Relaxed structures: SnGe3AsS2Cl

Sheets with different numbers of (001) layers were taken from layered SnGe3AsS2Cl, stacked as in the bulk. Indices refer to the conventional cell of the ordered crystal (Pm). Each sheet stands free in vacuum, and its atoms and in-plane lattice relaxed.

A sheet of SnGe3AsS2Cl (Pm), 1 layer, unstable to distortion according to a learned potential, relaxed in rev-vdW-DF2 (VASP):
8
Lattice="3.9066 0 0 0 4.5757 0 0 0 20.8981" pbc="T T F"
Ge 1.953 2.775 6.425
S 0 1.216 6.658
As 1.953 3.422 8.914
Sn 0 0.655 9.183
Ge 1.953 2.05 11.074
S 0 3.474 12.04
Ge 0 3.476 14.301
Cl 1.953 0.61 14.479

A sheet of SnGe3AsS2Cl (Pm), 2 layers, relaxed in rev-vdW-DF2 (VASP):
16
Lattice="3.8766 0 0 0 4.5516 0 0 0 31.1995" pbc="T T F"
Ge 1.938 2.75 6.242
S 0 1.174 6.433
As 1.938 3.364 8.743
Sn 0 0.637 8.98
Ge 1.938 2.025 10.945
S 0 3.427 11.89
Cl 1.938 0.8 14.069
Ge 0 3.635 14.191
Ge 1.938 2.531 16.92
S 0 0.97 17.134
As 1.938 3.177 19.407
Sn 0 0.447 19.686
Ge 1.938 1.842 21.611
S 0 3.262 22.549
Ge 0 3.312 24.827
Cl 1.938 0.576 24.935
